Orthorhombic FeCo3Ni from first principles

This crystal was derived from IrCo3Ni (Imm2; itself made from Co by substitution) by replacing Ir by Fe.

Method
Structure relaxed by PBEsol in our DFT code. Also run on that structure: the hybrid HSE06 (our DFT code) and r2SCAN (VASP). Relaxed separately: the machine-learned potential MACE-MPA-0.

Computing times, on virtual CPUs of a shared AMD EPYC server
Method | k-points | One run
PBEsol (our DFT code) | 12×9×3 | 2.3 min on 1 CPU
r2SCAN (VASP) | 12×9×3 | not given
HSE06 (our DFT code) | 11×9×3 | 2.5 min on 12 CPUs
HISS (our DFT code) | 11×9×3 | 2.3 min on 12 CPUs
MACE-MPA-0 | n/a | under 1 s on 1 CPU
PBEsol+DMFT (w2dynamics) | 14×10×4 | not given
One run is the wall time to compute the 10-atom cell from scratch, at fixed geometry with those k-points, plus any analysis of its bands, orbitals and charges, which differs between methods. DMFT's k-points and times are for primitive cells, which can have fewer atoms, and one run covers its bands and all the iterations of its loop.

The relaxed crystal lies within 0.1 Å of the higher symmetry Imm2. In a test of crystals so near a higher symmetry, about one in twenty had stopped over 1 meV per atom short of its minimum. HSE06 tends to make a metal's bands too wide and its moments too large, so a GGA is often nearer to measurement. The density of states is a broadened average over interpolated bands, and can be 20% or more from the value at the Fermi level itself. Bulk FeCo3Ni was computed with one antiparallel order, which can lower its symmetry. At its relaxed geometry under PBEsol, the parallel order ends about 45 meV per magnetic atom lower, so the moment, gap and stability given are not the ground state's.

Structure
The crystal is orthorhombic (Pmm2). Its primitive cell in fractional coordinates:
a, b, c = 2.431, 3.478, 12.252 Å; α, β, γ = 90°, 90°, 90°
Co 0 0 0.0005
Co 0.5 0.5 0.0988
Co 0.5 0.5 0.2997
Co 0.5 0.5 0.5036
Co 0 0 0.5998
Co 0 0 0.7987
Ni 0 0 0.199
Ni 0.5 0.5 0.7
Fe 0 0 0.4001
Fe 0.5 0.5 0.8998

Properties
Property | Method and value
Formation energy (eV/atom) | PBEsol gives 0.070, MACE-MPA-0 gives 0.019
Spin moment per atom (μB) | PBEsol gives 0.50, HSE06 gives 0.64, r2SCAN gives 0.62
Volume per atom (Å³) | PBEsol gives 10.36, MACE-MPA-0 gives 11.17
Bulk modulus (GPa) | MACE-MPA-0 gives 171
Density of states within 0.4 eV of E_F (states/eV per atom) | PBEsol gives 1.47, HSE06 gives 0.38, r2SCAN gives 1.04

It has no band gap in PBEsol, and the states at the Fermi level are mainly Co d. It has none in HSE06 or HISS either. Dynamical mean-field theory (PBEsol+DMFT in w2dynamics; U = 7.3 eV and J = 0.88 eV on Co d; U = 6.6 eV and J = 0.82 eV on Fe d; U = 8.5 eV and J = 0.93 eV on Ni d) describes the paramagnet at 600 K. Such results depend on U and J. The paramagnet is a metal whose quasiparticles are damped, so its mass enhancement is rough. It has a mass enhancement of 2.3 and unscreened d moments of up to 1.5 μB.

Stability
At 0 K, MACE-MPA-0 finds no imaginary vibration in a supercell of 80 atoms. In PBEsol it is unstable against its elements.